Relaxed structures: MoReS4

In MoReS4, every Re atom was replaced by Nb, Ta or W. Each began in the structure of MoReS4, and the atoms and the lattice relaxed within its symmetry.

MoNbS4 (P-6m2), relaxed in rev-vdW-DF2 (VASP):
{"group": "P-6m2", "cell": {"a": 3.245, "c": 12.181}, "sites": [["Mo", "1b", 0, 0, 0.5], ["Nb", "1c", "1/3", "2/3", 0], ["S", "2g", 0, 0, 0.1307], ["S", "2h", "1/3", "2/3", 0.3735]]}

MoNbS4 (P-6m2), relaxed in LDA (GPAW):
{"group": "P-6m2", "cell": {"a": 3.195, "c": 11.882}, "sites": [["Mo", "1b", 0, 0, 0.5], ["Nb", "1c", "1/3", "2/3", 0], ["S", "2g", 0, 0, 0.1328], ["S", "2h", "1/3", "2/3", 0.3717]]}

MoTaS4 (P-6m2), relaxed in LDA (GPAW):
{"group": "P-6m2", "cell": {"a": 3.196, "c": 11.926}, "sites": [["Mo", "1b", 0, 0, 0.5], ["S", "2g", 0, 0, 0.1322], ["S", "2h", "1/3", "2/3", 0.3722], ["Ta", "1c", "1/3", "2/3", 0]]}

MoTaS4 (P-6m2), held on the lattice of MoReS4, relaxed in LDA (GPAW):
{"group": "P-6m2", "cell": {"a": 3.106, "c": 11.897}, "sites": [["Mo", "1b", 0, 0, 0.5], ["S", "2g", 0, 0, 0.1353], ["S", "2h", "1/3", "2/3", 0.3694], ["Ta", "1c", "1/3", "2/3", 0]]}
